Crystal record: Nb2Mo2WAl (Cm)

This crystal was built from Mo5Al (C2/m) by replacing 20% of the Mo by W in an ordered pattern, then replacing 50% of the Mo by Nb in an ordered pattern.

Structure relaxed by r2SCAN in our DFT code. Relaxed separately: the hybrid HSE06 (our DFT code), PBEsol (our DFT code) and the machine-learned potential PET-OMat-S.

Computing times, on virtual CPUs of a shared AMD EPYC server
Method | k-points | One run
r2SCAN (our DFT code) | 13×13×7 | 3.1 min on 1 CPU
r2SCAN (VASP) | 13×13×7 | not given
PBEsol (our DFT code) | 13×13×7 | 1.8 min on 1 CPU
r2SCAN-L (VASP) | 13×13×7 | not given
revTPSS (VASP) | 13×13×7 | not given
HSE06 (our DFT code) | 11×11×6 | 2.4 min on 8 CPUs
HSE12s (our DFT code) | 11×11×6 | 2 min on 8 CPUs
PET-OMat-S | n/a | under 1 s on 1 CPU
One run is the wall time to compute the 6-atom cell from scratch, at fixed geometry with those k-points, plus any analysis of its bands, orbitals and charges, which differs between methods.

HSE06 tends to make a metal's bands too wide and its moments too large, so a GGA is often nearer to measurement. The density of states is a broadened average over interpolated bands, and can be 20% or more from the value at the Fermi level itself.

The crystal is monoclinic (Cm). Its primitive cell in POSCAR format:
Nb2Mo2WAl
1.0
-1.6093 -4.96 0.0148
1.6093 -4.96 0.0148
0 2.0146 6.1692
Al W Mo Nb
1 1 2 2
Direct
0.9923 0.9923 0.4954
0.9968 0.9968 0.9995
0.3274 0.3274 0.6737
0.341 0.341 0.1648
0.6783 0.6783 0.3322
0.6642 0.6642 0.8344

Property | Method and value
Formation energy (eV/atom) | r2SCAN gives −0.078, HSE06 gives −0.084, PBEsol gives −0.061, PET-OMat-S gives −0.061
Volume per atom (Å³) | r2SCAN gives 16.43, HSE06 gives 16.28, PBEsol gives 16.09, PET-OMat-S gives 16.66
Bulk modulus (GPa) | PET-OMat-S gives 194
Density of states within 0.4 eV of E_F (states/eV per atom) | r2SCAN gives 0.77, HSE06 gives 0.58, PBEsol gives 0.83

It has no band gap in r2SCAN, and the states at the Fermi level are mainly Mo d and Nb d. It has none in HSE06 or HSE12s either.

At 0 K, PET-OMat-S finds no imaginary vibration in a supercell of 48 atoms. Its r2SCAN energy of mixing from Mo4WAl and Nb4WAl in the C2/m structure is −3 meV/atom.